Relaxed structures: Gd2Sn2O7

Shear strain was applied to Gd2Sn2O7 between [110] and [001]. The strain is the decrease of the right angle between them, in hundredths of a radian. Only the atoms relaxed in the strained cells.

Gd2Sn2O7 (Fd-3m), spin-polarized, relaxed in PBEsol (VASP):
{"group": "Fd-3m", "origin": 2, "cell": {"a": 10.461}, "sites": [["Gd", "16c", 0, 0, 0], ["O", "8a", 0.125, 0.125, 0.125], ["O", "48f", 0.0877, 0.375, 0.875], ["Sn", "16d", 0, 0, 0.5]]}

Gd2Sn2O7 (Fd-3m), +1.8% shear strain between [110] and [001], spin-polarized, relaxed in PBEsol (VASP):
{"group": "C2/m", "cell": {"a": 12.703, "b": 7.397, "c": 7.397, "beta": 124.58}, "sites": [["Gd", "2a", 0, 0, 0], ["Gd", "2c", 0, 0, 0.5], ["Gd", "4f", 0.25, 0.25, 0.5], ["O", "4i", 0.0878, 0.5, 0.3368], ["O", "4i", 0.125, 0, 0.3734], ["O", "4i", 0.1624, 0, 0.9119], ["O", "8j", 0.1248, 0.2871, 0.0884], ["O", "8j", 0.1251, 0.2874, 0.6632], ["Sn", "2b", 0, 0.5, 0], ["Sn", "2d", 0, 0.5, 0.5], ["Sn", "4e", 0.25, 0.25, 0]]}

Gd2Sn2O7 (Fd-3m), +3.6% shear strain between [110] and [001], spin-polarized, relaxed in PBEsol (VASP):
{"group": "C2/m", "cell": {"a": 12.594, "b": 7.397, "c": 7.398, "beta": 123.88}, "sites": [["Gd", "2a", 0, 0, 0], ["Gd", "2c", 0, 0, 0.5], ["Gd", "4f", 0.25, 0.25, 0.5], ["O", "4i", 0.0879, 0.5, 0.3359], ["O", "4i", 0.1251, 0, 0.3718], ["O", "4i", 0.1626, 0, 0.9118], ["O", "8j", 0.1246, 0.287, 0.089], ["O", "8j", 0.1252, 0.2874, 0.6641], ["Sn", "2b", 0, 0.5, 0], ["Sn", "2d", 0, 0.5, 0.5], ["Sn", "4e", 0.25, 0.25, 0]]}

Gd2Sn2O7 (Fd-3m), +5.4% shear strain between [110] and [001], spin-polarized, relaxed in PBEsol (VASP):
{"group": "C2/m", "cell": {"a": 12.486, "b": 7.397, "c": 7.399, "beta": 123.19}, "sites": [["Gd", "2a", 0, 0, 0], ["Gd", "2c", 0, 0, 0.5], ["Gd", "4f", 0.25, 0.25, 0.5], ["O", "4i", 0.0882, 0.5, 0.3352], ["O", "4i", 0.1252, 0, 0.3702], ["O", "4i", 0.1628, 0, 0.9116], ["O", "8j", 0.1243, 0.2867, 0.0896], ["O", "8j", 0.1251, 0.2874, 0.665], ["Sn", "2b", 0, 0.5, 0], ["Sn", "2d", 0, 0.5, 0.5], ["Sn", "4e", 0.25, 0.25, 0]]}
